Trigonal Nb2Mn3Sn from first principles

This crystal was modelled from Nb2Mn3Ge (R-3m) by replacing Ge by Sn.

Method
We optimised the atoms and lattice with plane-wave r2SCAN in our DFT code, keeping the symmetry. For comparison we relaxed it with the hybrid HSE06 (our DFT code) and PBEsol (our DFT code).

Computing times, on virtual CPUs of a shared AMD EPYC server
Method | k-points | One run
r2SCAN (our DFT code) | 9×9×9 | 93 s on 1 CPU
PBEsol (our DFT code) | 9×9×9 | 63 s on 1 CPU
mBEEF (VASP) | 9×9×9 | not given
r2SCAN+rVV10 (our DFT code) | 9×9×9 | 81 s on 1 CPU
HISS (our DFT code) | 7×7×7 | 62 s on 8 CPUs
HSE06 (our DFT code) | 7×7×7 | 68 s on 8 CPUs
PBEsol+DMFT (w2dynamics) | 10×10×10 | not given
One run is the wall time to compute the 6-atom cell from scratch, at fixed geometry with those k-points, plus any analysis of its bands, orbitals and charges, which differs between methods. DMFT's k-points and times are for primitive cells, which can have fewer atoms, and one run covers its bands and all the iterations of its loop.

r2SCAN tends to overstate a metal's moments. The formation energy's elemental references include antiferromagnetic fcc Mn. HSE06 tends to make a metal's bands too wide and its moments too large, so a GGA is often nearer to measurement. Bulk Nb2Mn3Sn was computed with parallel spins. At its relaxed geometry under PBEsol, the lower of two antiparallel starts ends within 15 meV per magnetic atom, so the true order is left open. That test may not hold for r2SCAN, which finds much larger moments.

Structure
The crystal is trigonal (R-3m). Its primitive cell in JSON:
{"lattice_angstrom": [[2.5319, 1.4618, 4.247], [-2.5319, 1.4618, 4.247], [0.0, -2.9236, 4.247]], "species": ["Mn", "Mn", "Mn", "Sn", "Nb", "Nb"], "fractional": [[0.0, 0.0, 0.5], [0.5, 0.0, 0.0], [0.0, 0.5, 0.0], [0.0, 0.0, 0.0], [0.3784, 0.3784, 0.3784], [0.6216, 0.6216, 0.6216]]}

Stability
At 0 K, r2SCAN finds no imaginary vibration at the zone centre, though HSE06 finds it unstable, with imaginary vibration at the zone centre (down to 60i cm⁻¹). In r2SCAN it is unstable against its elements.

Properties
Formation energy (eV/atom): r2SCAN gives 0.040, PBEsol gives −0.033
Spin moment per atom (μB): r2SCAN gives 0.95, HSE06 gives 2.01, PBEsol gives 0.51
Volume per atom (Å³): r2SCAN gives 15.72, PBEsol gives 14.54
Bulk modulus (GPa): PBEsol gives 208

It has no band gap in r2SCAN. It has none in HISS or HSE06 either. The machine-learned potential MACE-MPA-0 disagrees on the bulk modulus, giving 143 GPa. Dynamical mean-field theory (PBEsol+DMFT in w2dynamics; U = 6 eV and J = 0.76 eV on Mn d; U = 3 eV and J = 0.48 eV on Nb d) describes the paramagnet at 600 K. Such results depend on U and J. The paramagnet is a bad metal, in which d electrons of Mn scatter too strongly to form quasiparticles, so it has no mass enhancement. It has unscreened d moments of up to 1.9 μB.